Relaxed structures: Bi

Films of Bi with (11-20) faces were cut to different thicknesses. Each has the bulk's composition, and bare surfaces. The in-plane lattice was held at the bulk's, and all atoms relaxed.

The (11-20) surface of Bi (R-3m), 4.6 Å film, relaxed in LDA (SIESTA):
4
Lattice="6.4816 0.0984 0 -0.2617 4.6435 0 0 0 15.2943" pbc="T T F"
Bi 4.796 0.075 6.669
Bi 1.423 4.666 6.669
Bi 1.425 2.348 8.625
Bi 4.795 2.394 8.625

The (11-20) surface of Bi (R-3m), 6.9 Å film, relaxed in LDA (SIESTA):
6
Lattice="6.4816 0.0984 0 -0.2617 4.6435 0 0 0 17.5886" pbc="T T F"
Bi 4.668 0.138 6.639
Bi 1.552 4.604 6.639
Bi 1.42 2.283 8.794
Bi 4.8 2.459 8.794
Bi 4.668 0.138 10.95
Bi 1.552 4.604 10.95

The (11-20) surface of Bi (R-3m), 9.2 Å film, relaxed in LDA (SIESTA):
8
Lattice="6.4816 0.0984 0 -0.2617 4.6435 0 0 0 19.8828" pbc="T T F"
Bi 1.713 0.042 6.662
Bi 4.507 4.7 6.662
Bi 1.407 2.371 8.634
Bi 4.813 2.371 8.634
Bi 4.779 0.098 11.249
Bi 1.441 4.644 11.249
Bi 1.397 2.329 13.221
Bi 4.823 2.413 13.221

The (11-20) surface of Bi (R-3m), 11.5 Å film, relaxed in LDA (SIESTA):
10
Lattice="6.4816 0.0984 0 -0.2617 4.6435 0 0 0 22.1771" pbc="T T F"
Bi 4.707 0.141 6.708
Bi 1.513 4.6 6.708
Bi 1.411 2.282 8.775
Bi 4.809 2.46 8.775
Bi 4.696 0.145 11.089
Bi 1.524 4.596 11.089
Bi 1.411 2.282 13.403
Bi 4.809 2.46 13.403
Bi 4.707 0.141 15.47
Bi 1.513 4.6 15.47
